Relaxed structures: MgZrN2

In MgZrN2, every Zr atom was replaced by Sn or Ta. Each began in the structure of MgZrN2, and the atoms and the lattice relaxed within its symmetry.

MgZrN2 (I41/amd), relaxed in SG4 (VASP):
{"group": "I4_1/amd", "origin": 2, "cell": {"a": 4.438, "c": 9.132}, "sites": [["Mg", "4b", 0, 0.25, 0.375], ["N", "8e", 0, 0.25, 0.1158], ["Zr", "4a", 0, 0.25, 0.875]]}

MgSnN2 (I41/amd), relaxed in PBEsol (our DFT code):
{"group": "I4_1/amd", "origin": 2, "cell": {"a": 4.468, "c": 8.971}, "sites": [["Mg", "4b", 0, 0.25, 0.375], ["N", "8e", 0, 0.25, 0.1156], ["Sn", "4a", 0, 0.25, 0.875]]}

MgSnN2 (I41/amd), relaxed in SG4 (VASP):
{"group": "I4_1/amd", "origin": 2, "cell": {"a": 4.46, "c": 8.948}, "sites": [["Mg", "4b", 0, 0.25, 0.375], ["N", "8e", 0, 0.25, 0.1162], ["Sn", "4a", 0, 0.25, 0.875]]}

MgSnN2 (I41/amd), relaxed in HSE06 (our DFT code):
{"group": "I4_1/amd", "origin": 2, "cell": {"a": 4.442, "c": 8.963}, "sites": [["Mg", "4b", 0, 0.25, 0.375], ["N", "8e", 0, 0.25, 0.1145], ["Sn", "4a", 0, 0.25, 0.875]]}

MgTaN2 (I41/amd), relaxed in SG4 (VASP):
{"group": "I4_1/amd", "origin": 2, "cell": {"a": 4.277, "c": 8.789}, "sites": [["Mg", "4b", 0, 0.25, 0.375], ["N", "8e", 0, 0.25, 0.1267], ["Ta", "4a", 0, 0.25, 0.875]]}
